Relaxed structures: ZrSnTe4

Sheets with different numbers of (100) layers were taken from layered ZrSnTe4, stacked as in the bulk. Indices refer to the conventional cell of the ordered crystal (P2/m). On the hexagonal axes of the simpler crystal in which Zr and Sn aren't told apart, (100) is of the type {0001}. Each sheet stands free in vacuum, and its atoms and in-plane lattice relaxed.

A sheet of ZrSnTe4 (P2/m), 1 layer, relaxed in PBE+D3(BJ) (GPAW):
6
Lattice="7.1332 0 0 0 3.9203 0 0 0 16.5191" pbc="T T F"
Te 4.851 0 6.475
Te 1.138 1.96 6.459
Zr 0 0 8.26
Sn 3.567 1.96 8.26
Te 2.282 0 10.044
Te 5.995 1.96 10.06

A sheet of ZrSnTe4 (P2/m), 2 layers, relaxed in PBE+D3(BJ) (GPAW):
12
Lattice="7.1494 0 0 0 3.9101 0 0 0 22.8661" pbc="T T F"
Te 4.928 0 6.325
Te 1.014 1.955 6.358
Sn 3.479 1.955 7.982
Zr 7.103 0 8.275
Te 2.342 0 9.861
Te 5.92 1.955 9.981
Te 1.176 1.955 12.885
Te 4.753 0 13.005
Zr 7.141 0 14.591
Sn 3.616 1.955 14.884
Te 2.167 0 16.541
Te 6.081 1.955 16.508
